Relaxed structures: Pt4InP

One point defect at a time was put into Pt4InP: In vacancy; Pt vacancy. The perfect cell has 24 atoms. Its lattice was held, and the atoms relaxed.

Pt4InP (P4/mmm), relaxed in r2SCAN (VASP):
{"group": "P4/mmm", "cell": {"a": 3.889, "c": 6.932}, "sites": [["In", "1a", 0, 0, 0], ["P", "1d", 0.5, 0.5, 0.5], ["Pt", "4i", 0, 0.5, 0.2905]]}

Pt4InP (P4/mmm), relaxed in PBEsol (VASP):
{"group": "P4/mmm", "cell": {"a": 3.868, "c": 6.895}, "sites": [["In", "1a", 0, 0, 0], ["P", "1d", 0.5, 0.5, 0.5], ["Pt", "4i", 0, 0.5, 0.2902]]}

A neutral In vacancy in Pt4InP (P4/mmm), 24-atom cell, relaxed in r2SCAN (VASP):
{"group": "I4/mmm", "cell": {"a": 7.779, "c": 13.863}, "sites": [["In", "2b", 0, 0, 0.5], ["In", "4c", 0, 0.5, 0], ["P", "8f", 0.25, 0.25, 0.25], ["Pt", "16n", 0, 0.2474, 0.1467], ["Pt", "16n", 0, 0.251, 0.3567]]}

A neutral In vacancy in Pt4InP (P4/mmm), 24-atom cell, relaxed in PBEsol (VASP):
{"group": "I4/mmm", "cell": {"a": 7.736, "c": 13.79}, "sites": [["In", "2b", 0, 0, 0.5], ["In", "4c", 0, 0.5, 0], ["P", "8f", 0.25, 0.25, 0.25], ["Pt", "16n", 0, 0.247, 0.1459], ["Pt", "16n", 0, 0.251, 0.3564]]}

A neutral Pt vacancy in Pt4InP (P4/mmm), 24-atom cell, relaxed in r2SCAN (VASP):
23
Lattice="0 7.7788 0 -7.7788 0 0 3.8894 3.8894 6.9316" pbc="T T T"
In -3.889 3.92 0.008
In 0 3.88 0.02
In -3.889 7.749 0.008
In 0 7.788 0.02
Pt -3.889 1.945 1.956
Pt -5.876 3.826 2.036
Pt -1.903 3.826 2.036
Pt -3.889 5.834 2.045
Pt 0 5.834 2.027
Pt -5.876 7.842 2.036
Pt -1.903 7.842 2.036
P -5.822 1.945 3.451
P -1.957 1.945 3.451
P -1.932 5.834 3.473
P 1.932 5.834 3.473
Pt 0 9.724 4.777
Pt -1.94 3.891 4.926
Pt 1.94 3.891 4.926
Pt -3.889 5.834 4.937
Pt 0 5.834 4.942
Pt -1.94 7.777 4.926
Pt 1.94 7.777 4.926
Pt -3.889 9.724 4.869

A neutral Pt vacancy in Pt4InP (P4/mmm), 24-atom cell, relaxed in PBEsol (VASP):
23
Lattice="0 7.7358 0 -7.7358 0 0 3.8679 3.8679 6.8952" pbc="T T T"
In 0 0.013 0.019
In -3.868 3.897 0.009
In 0 3.855 0.019
In -3.868 7.707 0.009
Pt -3.868 1.934 1.949
Pt -5.843 3.811 2.023
Pt -1.893 3.811 2.023
Pt -3.868 5.802 2.03
Pt 0 5.802 2.011
Pt -5.843 7.793 2.023
Pt -1.893 7.793 2.023
P -5.797 1.934 3.43
P -1.938 1.934 3.43
P -1.921 5.802 3.453
P 1.921 5.802 3.453
Pt -3.868 9.67 4.846
Pt 0 9.67 4.774
Pt -1.929 3.868 4.901
Pt 1.929 3.868 4.901
Pt -3.868 5.802 4.905
Pt 0 5.802 4.917
Pt -1.929 7.735 4.901
Pt 1.929 7.735 4.901
